Relaxed structures: AgAl4

In AgAl4, every Al atom was replaced by Ga, In or Sn. Each began in the structure of AgAl4, and the atoms and the lattice relaxed within its symmetry.

AgAl4 (P-6m2), relaxed in LDA (CP2K):
{"group": "P-6m2", "cell": {"a": 2.857, "c": 22.428}, "sites": [["Ag", "2g", 0, 0, 0.0983], ["Al", "1b", 0, 0, 0.5], ["Al", "1c", "1/3", "2/3", 0], ["Al", "2g", 0, 0, 0.2982], ["Al", "2h", "1/3", "2/3", 0.1982], ["Al", "2h", "1/3", "2/3", 0.3991]]}

AgGa4 (P-6m2), unstable to distortion according to a learned potential, relaxed in LDA (CP2K):
{"group": "P-6m2", "cell": {"a": 2.96, "c": 22.407}, "sites": [["Ag", "2g", 0, 0, 0.0959], ["Ga", "1b", 0, 0, 0.5], ["Ga", "1c", "1/3", "2/3", 0], ["Ga", "2g", 0, 0, 0.293], ["Ga", "2h", "1/3", "2/3", 0.1941], ["Ga", "2h", "1/3", "2/3", 0.3958]]}

AgIn4 (P-6m2), relaxed in LDA (CP2K):
{"group": "P-6m2", "cell": {"a": 3.249, "c": 24.978}, "sites": [["Ag", "2g", 0, 0, 0.0869], ["In", "1b", 0, 0, 0.5], ["In", "1c", "1/3", "2/3", 0], ["In", "2g", 0, 0, 0.2806], ["In", "2h", "1/3", "2/3", 0.1754], ["In", "2h", "1/3", "2/3", 0.3923]]}

AgSn4 (P-6m2), unstable to distortion according to a learned potential, relaxed in LDA (CP2K):
{"group": "P-6m2", "cell": {"a": 3.265, "c": 25.807}, "sites": [["Ag", "2g", 0, 0, 0.0884], ["Sn", "1b", 0, 0, 0.5], ["Sn", "1c", "1/3", "2/3", 0], ["Sn", "2g", 0, 0, 0.2866], ["Sn", "2h", "1/3", "2/3", 0.1768], ["Sn", "2h", "1/3", "2/3", 0.3927]]}

AgGa4 (P-6m2), held on the lattice of AgAl4, relaxed in PBEsol (VASP):
{"group": "P-6m2", "cell": {"a": 2.883, "c": 22.677}, "sites": [["Ag", "2g", 0, 0, 0.097], ["Ga", "1b", 0, 0, 0.5], ["Ga", "1c", "1/3", "2/3", 0], ["Ga", "2g", 0, 0, 0.296], ["Ga", "2h", "1/3", "2/3", 0.1962], ["Ga", "2h", "1/3", "2/3", 0.3981]]}

AgGa4 (P-6m2), held on the lattice of AgAl4, relaxed in LDA (CP2K):
{"group": "P-6m2", "cell": {"a": 2.858, "c": 22.424}, "sites": [["Ag", "2g", 0, 0, 0.097], ["Ga", "1b", 0, 0, 0.5], ["Ga", "1c", "1/3", "2/3", 0], ["Ga", "2g", 0, 0, 0.2958], ["Ga", "2h", "1/3", "2/3", 0.1964], ["Ga", "2h", "1/3", "2/3", 0.3979]]}
